Relaxed structures: Cd5Se4Te

Films of Cd5Se4Te with (100) faces were cut to different thicknesses. Each has the bulk's composition, and bare surfaces. Indices refer to the conventional cell of the ordered crystal (I-4m2). On the cubic axes of the simpler crystal in which Se and Te aren't told apart, (100) is of the type {110}. The in-plane lattice was held at the bulk's, and all atoms relaxed.

Cd5Se4Te (I-4m2), relaxed in PBE (VASP):
{"group": "I-4m2", "cell": {"a": 4.452, "c": 31.314}, "sites": [["Cd", "2a", 0, 0, 0], ["Cd", "4e", 0, 0, 0.1942], ["Cd", "4e", 0, 0, 0.4031], ["Se", "4f", 0, 0.5, 0.1454], ["Se", "4f", 0, 0.5, 0.5484], ["Te", "2d", 0, 0.5, 0.75]]}

The (100) surface of Cd5Se4Te (I-4m2), 4.5 Å film, relaxed in PBE (VASP):
20
Lattice="4.4523 0 0 0 31.3135 0 0 0 15.2261" pbc="T T F"
Te 0 23.282 5.992
Se 0 4.493 6.317
Se 0 10.689 6.329
Se 0 17.009 6.385
Se 0 29.485 6.375
Cd 2.226 3.391 7.222
Cd 2.226 22.068 7.153
Cd 2.226 9.656 7.328
Cd 2.226 15.912 7.292
Cd 2.226 28.412 7.315
Cd 0 0.256 7.934
Cd 0 12.756 7.911
Cd 0 25.313 7.898
Cd 0 19.047 8.004
Cd 0 6.411 8.073
Se 2.226 1.352 8.841
Se 2.226 13.828 8.851
Se 2.226 20.15 8.909
Se 2.226 26.345 8.898
Te 2.226 7.625 9.234

The (100) surface of Cd5Se4Te (I-4m2), 6.7 Å film, relaxed in PBE (VASP):
30
Lattice="4.4523 0 0 0 31.3135 0 0 0 17.4523" pbc="T T F"
Te 0 23.51 6.193
Se 0 4.523 6.383
Se 0 11.115 6.357
Se 0 17.207 6.367
Se 0 29.705 6.37
Cd 2.226 9.826 6.901
Cd 2.226 15.942 6.947
Cd 2.226 22.044 6.945
Cd 2.226 3.253 6.956
Cd 2.226 28.439 6.956
Se 2.226 1.274 8.726
Cd 0 5.848 8.726
Te 2.226 7.668 8.726
Cd 0 12.389 8.726
Se 2.226 13.97 8.726
Cd 0 18.502 8.726
Se 2.226 20.086 8.726
Cd 0 24.857 8.726
Se 2.226 26.46 8.726
Cd 0 31.005 8.726
Cd 2.226 3.253 10.496
Cd 2.226 15.942 10.505
Cd 2.226 22.044 10.507
Cd 2.226 28.439 10.496
Cd 2.226 9.826 10.551
Se 0 4.523 11.07
Se 0 11.115 11.095
Se 0 17.207 11.085
Se 0 29.705 11.082
Te 0 23.51 11.26

The (100) surface of Cd5Se4Te (I-4m2), 8.9 Å film, relaxed in PBE (VASP):
40
Lattice="4.4523 0 0 0 31.3135 0 0 0 19.6784" pbc="T T F"
Te 0 23.447 6.19
Se 0 4.471 6.255
Se 0 11.143 6.254
Se 0 29.698 6.338
Se 0 17.181 6.391
Cd 2.226 9.902 6.914
Cd 2.226 3.301 7.028
Cd 2.226 15.98 7.128
Cd 2.226 28.519 7.107
Cd 2.226 22.096 7.174
Cd 0 5.994 8.42
Cd 0 25.018 8.535
Cd 0 31.164 8.545
Cd 0 12.461 8.558
Cd 0 18.622 8.615
Te 2.226 7.744 8.703
Se 2.226 1.372 8.815
Se 2.226 13.982 8.845
Se 2.226 20.145 8.933
Se 2.226 26.55 8.856
Se 0 4.489 10.745
Se 0 10.893 10.822
Se 0 29.639 10.834
Se 0 17.029 10.863
Te 0 23.401 10.976
Cd 2.226 2.966 11.064
Cd 2.226 9.361 11.143
Cd 2.226 15.508 11.133
Cd 2.226 28.118 11.121
Cd 2.226 21.651 11.258
Cd 0 6.439 12.505
Cd 0 0.324 12.551
Cd 0 12.862 12.572
Cd 0 18.958 12.65
Cd 0 25.559 12.765
Se 2.226 1.524 13.288
Se 2.226 14.041 13.341
Se 2.226 20.128 13.423
Se 2.226 26.8 13.424
Te 2.226 7.79 13.488
